Tetragonal Ag2BiGaS4 from first principles

This crystal was derived from Au2BiInS4 (I-4; itself made from CuZn2InS4 by substitution) by replacing In by Ga, then replacing Au by Ag.

The geometry is from PBEsol (our DFT code, 420 eV cutoff) under symmetry constraints. Single-point runs followed with the hybrid HSE06@PBE (GPAW). Values from the machine-learned potential MACE-MPA-0 and r2SCAN (our DFT code) follow a separate relaxation.

Computing times, on virtual CPUs of a shared Intel Xeon (Granite Rapids) server
Method | k-points | One run
PBEsol (our DFT code) | 6×6×6 | 81 s on 1 CPU
r2SCAN (our DFT code) | 6×6×6 | 93 s on 1 CPU
HSE06@PBE (GPAW) | 4×4×4 | not given
MACE-MPA-0 | n/a | under 1 s on 1 CPU
One run is the wall time to compute the 8-atom cell from scratch, at fixed geometry with those k-points, plus any analysis of its bands, orbitals and charges, which differs between methods.

The HSE06@PBE k-mesh misses a band edge, which was reached by a step of 0.17 eV along the PBEsol bands. Spin-orbit coupling is left out of the properties listed below, though the crystal holds Bi. The formation energy's elemental references include the S8 molecule. In PBEsol, the valence edge lies off the points of symmetry and was only roughly located, which at times puts the hole mass 10% or more off.

data_Ag2BiGaS4
_symmetry_space_group_name_H-M 'I-4'
_symmetry_Int_Tables_number 82
_cell_length_a 5.758
_cell_length_b 5.758
_cell_length_c 11.543
_cell_angle_alpha 90
_cell_angle_beta 90
_cell_angle_gamma 90
loop_
_atom_site_label
_atom_site_fract_x
_atom_site_fract_y
_atom_site_fract_z
S1 0.2828 0.2513 0.1107
Ga1 0 0 0.5
Ag1 0 0 0
Ag2 0.5 0 0.25
Bi1 0 0.5 0.25

Ga has 4 S at 2.29 Å; Ag has 4 S at 2.50 to 2.53 Å; Bi has 4 S at 2.70 Å.

At 0 K, MACE-MPA-0 finds it unstable against strain.

Method | Band gap (eV) | Formation energy (eV/atom) | Volume per atom (Å³) | Harmonic-mean hole mass (m_e)
PBEsol | 1.38 | −0.327 | 23.92 | 0.71
HSE06@PBE | 2.19 | n/a | n/a | n/a
MACE-MPA-0 | n/a | −0.331 | 25.55 | n/a
r2SCAN | 1.78 | −0.420 | 24.74 | 0.74

In PBEsol the gap is indirect; the valence edge is mainly S p.